Relaxed structures: Ag2S

One point defect at a time was put into strained Ag2S: Ag-on-S antisite; S-on-Ag antisite (3-fold site); Ag interstitial. The perfect cell has 24 atoms. Its lattice was held, and the atoms relaxed.

A neutral Ag-on-S antisite in Ag2S (Cmcm), under -1% of biaxial strain in the (001) plane, 24-atom cell, relaxed in PBEsol (VASP):
24
Lattice="3.1213 -7.6513 0 8.2634 0.0258 0 2.5711 3.8386 7.3131" pbc="T T T"
Ag 4.945 -6.092 0.672
Ag 2.647 -4.551 1.078
Ag 5.198 -3.463 1.55
Ag 7.743 0.356 1.522
S 7.274 -5.025 1.784
S 1.705 -1.012 1.778
Ag 8.638 -3.017 1.92
S 5.68 -1.024 2.043
Ag 3.579 0.368 2.903
Ag 9.288 -5.633 3.18
Ag 3.041 -2.637 3.177
Ag 12.259 -5.437 3.322
Ag 6.893 -1.849 3.95
S 10.568 1.261 5.17
Ag 10.442 -4.213 5.393
S 4.187 -2.724 5.397
S 6.694 1.004 5.402
Ag 4.51 -0.235 5.543
S 8.317 -2.795 5.64
Ag 6.321 -4.195 5.914
Ag 8.866 -0.423 5.896
Ag 9.28 2.113 7.167
Ag 11.226 -1.95 7.298
Ag 5.529 1.853 7.3

A neutral S-on-Ag antisite (3-fold site) in Ag2S (Cmcm), under -1% of biaxial strain in the (001) plane, 24-atom cell, relaxed in PBEsol (VASP):
{"group": "Fmm2", "cell": {"a": 9.24, "b": 14.626, "c": 13.703}, "sites": [["Ag", "4a", 0, 0, 0.1554], ["Ag", "8b", 0.25, 0.25, 0.3186], ["Ag", "8c", 0, 0.1213, 0.3855], ["Ag", "8c", 0, 0.1273, 0.8615], ["Ag", "8c", 0, 0.2462, 0.0707], ["Ag", "8d", 0.2414, 0, 0.4294], ["Ag", "16e", 0.2489, 0.1248, 0.123], ["S", "4a", 0, 0, 0.5039], ["S", "4a", 0, 0, 0.7264], ["S", "4a", 0, 0, 0.9739], ["S", "8b", 0.25, 0.25, 0.0105], ["S", "8c", 0, 0.2365, 0.2622], ["S", "8d", 0.2415, 0, 0.2357]]}

A neutral Ag interstitial in Ag2S (Cmcm), under -1% of biaxial strain in the (001) plane, 24-atom cell, relaxed in PBEsol (VASP):
25
Lattice="3.1213 -7.6513 0 8.2634 0.0258 0 2.5711 3.8386 7.3131" pbc="T T T"
Ag 8.191 -1.637 0.131
Ag 5.061 -5.99 0.183
Ag 10.53 -6.212 0.266
Ag 2.716 -2.241 0.507
S 6.271 -0.505 1.7
S 6.838 -4.676 1.843
Ag 9.194 -4.085 1.82
S 1.445 -0.531 1.82
S 3.362 -4.67 1.873
Ag 3.871 0.029 1.944
Ag 5.002 -2.718 2.377
Ag 7.549 -1.76 3.356
Ag 1.847 1.756 3.517
Ag 10.492 -2.101 3.582
Ag 10.564 -5.198 4.113
Ag 4.615 2.058 4.05
Ag 4.666 -0.919 4.609
Ag 5.974 -3.476 5.175
S 8.362 -3.037 5.257
Ag 8.57 -0.042 5.449
S 11.83 -3.159 5.477
S 10.915 0.653 5.575
S 6.248 0.848 5.64
Ag 10.366 -1.736 7.003
Ag 7.9 2.295 6.97
